Relaxed structures: B3NP2

Films of B3NP2 with (100) faces were cut to different thicknesses. Each has the bulk's composition, and bare surfaces. Indices refer to the conventional cell of the ordered crystal (Imm2). The in-plane lattice was held at the bulk's, and all atoms relaxed.

The (100) surface of B3NP2 (Imm2), 4.5 Å film, relaxed in r2SCAN (VASP):
18
Lattice="4.2442 0 0 0 9.0354 0 0 0 15.9918" pbc="T T F"
P 3.164 3.021 6.266
P 3.164 6.014 6.266
N 3.007 0 6.649
B 2.396 1.303 6.754
B 2.396 7.732 6.754
B 2.083 4.518 6.864
B 3.9 0 7.996
P 0.929 1.507 7.996
B 0.041 3.217 7.996
N 0.998 4.518 7.996
B 0.041 5.819 7.996
P 0.929 7.529 7.996
B 2.083 4.518 9.128
B 2.396 1.303 9.237
B 2.396 7.732 9.237
N 3.007 0 9.342
P 3.164 3.021 9.726
P 3.164 6.014 9.726

The (100) surface of B3NP2 (Imm2), 4.5 Å film, relaxed in PBEsol (VASP):
18
Lattice="4.2345 0 0 0 9.0121 0 0 0 15.9918" pbc="T T F"
P 3.168 3.019 6.264
P 3.168 5.993 6.264
N 2.994 0 6.65
B 2.397 1.308 6.771
B 2.397 7.705 6.771
B 2.083 4.506 6.88
B 3.867 0 7.996
P 0.916 1.51 7.996
B 0.033 3.225 7.996
N 0.988 4.506 7.996
B 0.033 5.787 7.996
P 0.916 7.502 7.996
B 2.083 4.506 9.112
B 2.397 1.308 9.221
B 2.397 7.705 9.221
N 2.994 0 9.342
P 3.168 3.019 9.728
P 3.168 5.993 9.728

The (100) surface of B3NP2 (Imm2), 6.0 Å film, relaxed in r2SCAN (VASP):
24
Lattice="4.2442 0 0 0 9.0354 0 0 0 17.4877" pbc="T T F"
P 3.151 3.013 6.294
P 3.151 6.022 6.294
N 3.06 0 6.8
B 2.406 1.296 6.806
B 2.406 7.739 6.806
B 2.074 4.518 6.923
B 0.086 3.21 7.931
B 0.086 5.826 7.931
B 3.99 0 8.004
P 0.974 1.495 7.981
N 0.986 4.518 7.973
P 0.974 7.54 7.981
N 3.108 0 9.515
P 3.096 3.023 9.506
B 1.867 4.518 9.484
P 3.096 6.013 9.506
B 2.208 1.308 9.557
B 2.208 7.727 9.557
B 4.196 0 10.565
B 0.284 3.222 10.682
N 0.938 4.518 10.688
B 0.284 5.814 10.682
P 1.029 1.504 11.194
P 1.029 7.531 11.194

The (100) surface of B3NP2 (Imm2), 6.0 Å film, relaxed in PBEsol (VASP):
24
Lattice="4.2345 0 0 0 9.0121 0 0 0 17.4877" pbc="T T F"
P 3.154 3.016 6.312
P 3.154 5.996 6.312
N 3.049 0 6.796
B 2.403 1.298 6.815
B 2.403 7.714 6.815
B 2.076 4.506 6.953
B 3.963 0 8.01
P 0.962 1.494 7.979
B 0.089 3.213 7.95
N 0.984 4.506 8.002
B 0.089 5.799 7.95
P 0.962 7.518 7.979
N 3.101 0 9.486
B 2.206 1.293 9.538
P 3.079 3.012 9.508
B 1.846 4.506 9.478
P 3.079 6 9.508
B 2.206 7.719 9.538
B 4.193 0 10.534
B 0.286 3.208 10.673
N 0.932 4.506 10.691
B 0.286 5.804 10.673
P 1.037 1.49 11.176
P 1.037 7.522 11.176

The (100) surface of B3NP2 (Imm2), 7.5 Å film, relaxed in r2SCAN (VASP):
30
Lattice="4.2442 0 0 0 9.0354 0 0 0 18.9837" pbc="T T F"
P 3.16 3.019 6.282
P 3.16 6.016 6.282
N 3.071 0 6.82
B 2.424 1.296 6.81
B 2.424 7.74 6.81
B 2.103 4.518 6.945
B 0.084 3.222 7.939
B 0.084 5.814 7.939
P 0.964 1.503 7.968
N 1.018 4.518 8.037
P 0.964 7.532 7.968
B 3.974 0 8.083
N 3.094 0 9.492
B 2.228 1.329 9.492
P 3.167 3.052 9.492
B 1.856 4.518 9.492
P 3.167 5.983 9.492
B 2.228 7.706 9.492
B 3.974 0 10.9
N 1.018 4.518 10.946
P 0.964 1.503 11.015
B 0.084 3.222 11.044
B 0.084 5.814 11.044
P 0.964 7.532 11.015
B 2.103 4.518 12.038
N 3.071 0 12.164
B 2.424 1.296 12.173
B 2.424 7.74 12.173
P 3.16 3.019 12.701
P 3.16 6.016 12.701

The (100) surface of B3NP2 (Imm2), 7.5 Å film, relaxed in PBEsol (VASP):
30
Lattice="4.2345 0 0 0 9.0121 0 0 0 18.9837" pbc="T T F"
P 3.16 3.018 6.292
P 3.16 5.994 6.292
N 3.064 0 6.834
B 2.426 1.299 6.831
B 2.426 7.713 6.831
B 2.105 4.506 6.97
B 0.085 3.226 7.949
B 0.085 5.786 7.949
P 0.954 1.504 7.976
P 0.954 7.508 7.976
B 3.955 0 8.096
N 1.013 4.506 8.053
N 3.085 0 9.492
B 2.229 1.322 9.492
P 3.154 3.048 9.492
B 1.832 4.506 9.492
P 3.154 5.964 9.492
B 2.229 7.69 9.492
B 3.955 0 10.888
N 1.013 4.506 10.931
P 0.954 1.504 11.007
B 0.085 3.226 11.035
B 0.085 5.786 11.035
P 0.954 7.508 11.007
B 2.105 4.506 12.014
N 3.064 0 12.15
B 2.426 1.299 12.153
B 2.426 7.713 12.153
P 3.16 3.018 12.692
P 3.16 5.994 12.692

The (100) surface of B3NP2 (Imm2), 9.0 Å film, relaxed in r2SCAN (VASP):
36
Lattice="4.2442 0 0 0 9.0354 0 0 0 20.4796" pbc="T T F"
P 3.161 3.022 6.302
P 3.161 6.013 6.302
B 2.428 1.297 6.819
B 2.428 7.738 6.819
N 3.074 0 6.854
B 2.103 4.518 6.968
B 0.094 3.225 7.949
B 0.094 5.81 7.949
P 0.971 1.502 7.96
P 0.971 7.533 7.96
B 3.998 0 8.086
N 1.022 4.518 8.056
N 3.113 0 9.533
B 2.231 1.319 9.484
P 3.159 3.039 9.487
P 3.159 5.996 9.487
B 2.231 7.716 9.484
B 1.859 4.518 9.563
B 3.981 0 10.916
N 0.991 4.518 10.947
P 1.037 1.479 10.993
B 0.109 3.199 10.996
B 0.109 5.837 10.996
P 1.037 7.557 10.993
N 3.144 0 12.423
B 1.876 4.518 12.393
B 2.216 1.292 12.531
P 3.093 3.016 12.52
P 3.093 6.02 12.52
B 2.216 7.743 12.531
B 4.225 0 13.512
N 0.952 4.518 13.626
B 0.306 3.22 13.661
B 0.306 5.815 13.661
P 1.039 1.495 14.178
P 1.039 7.54 14.178

The (100) surface of B3NP2 (Imm2), 9.0 Å film, relaxed in PBEsol (VASP):
36
Lattice="4.2345 0 0 0 9.0121 0 0 0 20.4796" pbc="T T F"
P 3.164 3.024 6.324
P 3.164 5.988 6.324
B 2.429 1.301 6.843
B 2.429 7.711 6.843
N 3.065 0 6.872
B 2.108 4.506 7.006
P 0.959 1.504 7.967
B 0.098 3.231 7.971
B 0.098 5.781 7.971
P 0.959 7.508 7.967
B 3.978 0 8.105
N 1.022 4.506 8.09
N 3.104 0 9.528
B 2.231 1.311 9.478
P 3.146 3.032 9.497
P 3.146 5.98 9.497
B 2.231 7.702 9.478
B 1.838 4.506 9.572
B 3.955 0 10.907
P 1.029 1.474 10.982
B 0.114 3.196 11.001
N 0.987 4.506 10.951
B 0.114 5.817 11.001
P 1.029 7.538 10.982
N 3.139 0 12.389
B 1.86 4.506 12.375
B 2.215 1.275 12.509
P 3.076 3.002 12.512
P 3.076 6.01 12.512
B 2.215 7.737 12.509
B 4.225 0 13.473
B 0.312 3.205 13.636
N 0.948 4.506 13.608
B 0.312 5.807 13.636
P 1.047 1.482 14.155
P 1.047 7.53 14.155
